Relaxed structures: SnGe5Si2

In SnGe5Si2, a fraction x of the Ge atoms was replaced by C. Every composition used one cell of 8 atoms with 5 of these sites, and the atoms and the lattice relaxed.

SnGe5Si2 (I-4), relaxed in r2SCAN (VASP):
{"group": "I-4", "cell": {"a": 5.721, "c": 11.406}, "sites": [["Ge", "2d", 0, 0.5, 0.75], ["Ge", "8g", 0.2293, 0.7619, 0.1293], ["Si", "2a", 0, 0, 0], ["Si", "2c", 0, 0.5, 0.25], ["Sn", "2b", 0, 0, 0.5]]}

SnGe5Si2 (I-4), relaxed in PBEsol (GPAW):
{"group": "I-4", "cell": {"a": 5.724, "c": 11.415}, "sites": [["Ge", "2d", 0, 0.5, 0.75], ["Ge", "8g", 0.23, 0.7616, 0.1292], ["Si", "2a", 0, 0, 0], ["Si", "2c", 0, 0.5, 0.25], ["Sn", "2b", 0, 0, 0.5]]}

SnGe5Si2 (I-4), relaxed in LDA (VASP):
{"group": "I-4", "cell": {"a": 5.696, "c": 11.359}, "sites": [["Ge", "2d", 0, 0.5, 0.75], ["Ge", "8g", 0.2295, 0.7619, 0.1293], ["Si", "2a", 0, 0, 0], ["Si", "2c", 0, 0.5, 0.25], ["Sn", "2b", 0, 0, 0.5]]}

SnGe5Si2 (I-4), relaxed in OFR2 (VASP):
{"group": "I-4", "cell": {"a": 5.694, "c": 11.352}, "sites": [["Ge", "2d", 0, 0.5, 0.75], ["Ge", "8g", 0.2296, 0.7619, 0.1294], ["Si", "2a", 0, 0, 0], ["Si", "2c", 0, 0.5, 0.25], ["Sn", "2b", 0, 0, 0.5]]}

SnGe4CSi2 (P1), relaxed in PBEsol (GPAW):
8
Lattice="-2.7069 2.6878 5.319 2.7512 -2.772 5.3836 2.6963 2.7614 -5.3613" pbc="T T T"
Ge 1.258 1.238 -1.395
Ge 1.244 4.136 1.353
Si -0.199 2.479 2.502
Ge 2.947 0.167 2.585
Ge 1.424 1.488 3.953
Sn 0.229 -0.239 5.438
Si 2.553 -2.566 5.558
C 1.538 -1.485 6.764

SnGe2C3Si2 (P1), relaxed in PBEsol (GPAW):
8
Lattice="-2.3854 2.4705 4.7712 2.5186 -2.4236 4.8142 2.3702 2.4084 -4.7477" pbc="T T T"
C 1.128 1.033 -1.245
Si 0.145 0.136 0.137
Sn 2.291 2.273 0.13
C 1.084 3.758 1.276
Si -0.13 2.593 2.29
Ge 2.615 -0.148 2.352
Ge 1.335 1.381 3.566
C 1.479 -1.228 6.051

SnGe2C3Si2 (P1), relaxed in LDA (VASP):
8
Lattice="-2.3731 2.4608 4.7495 2.5114 -2.4119 4.7942 2.3578 2.3966 -4.7251" pbc="T T T"
C 1.121 1.021 -1.241
Si 0.144 0.134 0.136
Sn 2.283 2.264 0.13
C 1.073 3.744 1.275
Ge 2.605 -0.147 2.344
Si -0.129 2.581 2.28
Ge 1.333 1.381 3.551
C 1.485 -1.222 6.028

SnGe2C3Si2 (P1), relaxed in OFR2 (VASP):
8
Lattice="-2.3869 2.4696 4.7811 2.5157 -2.4223 4.8218 2.3748 2.4102 -4.7574" pbc="T T T"
C 1.129 1.035 -1.249
Si 0.138 0.13 0.127
Sn 2.297 2.281 0.126
C 1.082 3.761 1.279
Si -0.122 2.588 2.303
Ge 2.611 -0.14 2.36
Ge 1.336 1.381 3.573
C 1.479 -1.229 6.062

SnGeC4Si2 (I-4), relaxed in r2SCAN (VASP):
{"group": "I-4", "cell": {"a": 4.587, "c": 9.101}, "sites": [["C", "8g", 0.2156, 0.7649, 0.1309], ["Ge", "2d", 0, 0.5, 0.75], ["Si", "2a", 0, 0, 0], ["Si", "2c", 0, 0.5, 0.25], ["Sn", "2b", 0, 0, 0.5]]}

SnGeC4Si2 (I-4), relaxed in PBEsol (GPAW):
{"group": "I-4", "cell": {"a": 4.587, "c": 9.111}, "sites": [["C", "8g", 0.2165, 0.7643, 0.1307], ["Ge", "2d", 0, 0.5, 0.75], ["Si", "2a", 0, 0, 0], ["Si", "2c", 0, 0.5, 0.25], ["Sn", "2b", 0, 0, 0.5]]}

SnC5Si2 (I-4), relaxed in PBEsol (GPAW):
{"group": "I-4", "cell": {"a": 4.34, "c": 8.663}, "sites": [["C", "2d", 0, 0.5, 0.75], ["C", "8g", 0.1932, 0.2615, 0.8559], ["Si", "2a", 0, 0, 0], ["Si", "2c", 0, 0.5, 0.25], ["Sn", "2b", 0, 0, 0.5]]}

SnC5Si2 (I-4), relaxed in LDA (VASP):
{"group": "I-4", "cell": {"a": 4.324, "c": 8.63}, "sites": [["C", "2d", 0, 0.5, 0.75], ["C", "8g", 0.1921, 0.26, 0.8554], ["Si", "2a", 0, 0, 0], ["Si", "2c", 0, 0.5, 0.25], ["Sn", "2b", 0, 0, 0.5]]}

SnC5Si2 (I-4), relaxed in OFR2 (VASP):
{"group": "I-4", "cell": {"a": 4.358, "c": 8.699}, "sites": [["C", "2d", 0, 0.5, 0.75], ["C", "8g", 0.1951, 0.2589, 0.8567], ["Si", "2a", 0, 0, 0], ["Si", "2c", 0, 0.5, 0.25], ["Sn", "2b", 0, 0, 0.5]]}
